Relaxed structures: Ta2O5

Biaxial strain was applied to Ta2O5 in the (100) plane. Positive strain is tensile. The atoms and the rest of the lattice relaxed, so that the only stress is the imposed one.

Ta2O5 (C2/m), -1% biaxial strain in the (100) plane, relaxed in PBE (GPAW):
{"group": "C2/m", "cell": {"a": 8.698, "b": 6.668, "c": 5.889, "beta": 131.45}, "sites": [["O", "2d", 0, 0.5, 0.5], ["O", "4e", 0.25, 0.25, 0], ["O", "4i", 0.0898, 0, 0.2786], ["Ta", "4i", 0.2192, 0, 0.1229]]}

Ta2O5 (C2/m), +1% biaxial strain in the (100) plane, relaxed in PBE (GPAW):
{"group": "C2/m", "cell": {"a": 8.672, "b": 6.803, "c": 6.007, "beta": 132.0}, "sites": [["O", "2d", 0, 0.5, 0.5], ["O", "4e", 0.25, 0.25, 0], ["O", "4i", 0.0928, 0, 0.274], ["Ta", "4i", 0.2195, 0, 0.1165]]}

Ta2O5 (C2/m), +2% biaxial strain in the (100) plane, relaxed in PBE (GPAW):
{"group": "C2/m", "cell": {"a": 8.662, "b": 6.87, "c": 6.067, "beta": 132.3}, "sites": [["O", "2d", 0, 0.5, 0.5], ["O", "4e", 0.25, 0.25, 0], ["O", "4i", 0.0943, 0, 0.2717], ["Ta", "4i", 0.2196, 0, 0.1135]]}

Ta2O5 (C2/m), +2% biaxial strain in the (100) plane, other dimensions held, relaxed in PBE (GPAW):
{"group": "C2/m", "cell": {"a": 8.754, "b": 6.87, "c": 6.067, "beta": 132.3}, "sites": [["O", "2d", 0, 0.5, 0.5], ["O", "4e", 0.25, 0.25, 0], ["O", "4i", 0.0941, 0, 0.271], ["Ta", "4i", 0.2196, 0, 0.1151]]}
